Trigonal Hf3TiBi2As2 from first principles

This crystal was modelled from Hf3ZrBi2As2 (P3m1) by replacing Zr by Ti, then rearranging the Ti and Hf atoms into a pattern of space group P-3m1.

Method
r2SCAN: meta-GGA DFT (our DFT code), gave the structure
HSE06: hybrid DFT (our DFT code), at the r2SCAN geometry
PBEsol: plane-wave DFT (our DFT code), relaxed for itself

Computing times, on virtual CPUs of a shared AMD EPYC server
Method | k-points | One run
r2SCAN (our DFT code) | 10×10×1 | 1.7 min on 1 CPU
r2SCAN (VASP) | 10×10×1 | not given
PBEsol (our DFT code) | 10×10×1 | 65 s on 1 CPU
r2SCAN+SOC (our DFT code) | 10×10×1 | 2.5 min on 4 CPUs
HSE06 (our DFT code) | 10×10×1 | 75 s on 12 CPUs
PBEsol+DMFT (w2dynamics) | 10×10×2 | not given
One run is the wall time to compute the 16-atom cell from scratch, at fixed geometry with those k-points, plus any analysis of its bands, orbitals and charges, which differs between methods. DMFT's k-points and times are for primitive cells, which can have fewer atoms, and one run covers its bands and all the iterations of its loop.

HSE06 tends to make a metal's bands too wide and its moments too large, so a GGA is often nearer to measurement. The density of states is a broadened average over interpolated bands, and can be 20% or more from the value at the Fermi level itself. The k-mesh alone can make changes of about 3% in the density of states, so its trend here is hardly resolved.

Structure
The crystal is trigonal (P-3m1). Its primitive cell in POSCAR format:
Hf3TiBi2As2
1.0
3.9028 0 0
-1.9514 3.3799 0
0 0 26.4374
As Ti Hf Bi
4 2 6 4
Direct
0.6667 0.3333 0.1993
0.6667 0.3333 0.6993
0.6667 0.3333 0.4442
0.6667 0.3333 0.9544
0.3333 0.6667 0.3976
0 0 0.001
0.3333 0.6667 0.9013
0 0 0.4973
0 0 0.146
0 0 0.6465
0.3333 0.6667 0.2526
0.3333 0.6667 0.7521
0 0 0.3276
0 0 0.8266
0.3333 0.6667 0.071
0.3333 0.6667 0.572

Properties
Formation energy (eV/atom): r2SCAN gives −0.721, PBEsol gives −0.670
Volume per atom (Å³): r2SCAN gives 21.80, PBEsol gives 21.23
Density of states within 0.4 eV of E_F (states/eV per atom): r2SCAN gives 0.35, HSE06 gives 0.27, PBEsol gives 0.36

It has no band gap in r2SCAN, and the states at the Fermi level are mainly Hf d and Ti d. It has none in HSE06 either. Dynamical mean-field theory (PBEsol+DMFT in w2dynamics; U = 3.7 eV and J = 0.57 eV on Ti d; a static U of 2 eV on As p) describes the paramagnet at 600 K. Such results depend on U and J, and some true Mott insulators stay metals. The paramagnet is a Fermi liquid. It has a mass enhancement of 1.1 and no large unscreened d moment.

Stability
At 0 K, PBEsol finds no imaginary vibration at the zone centre.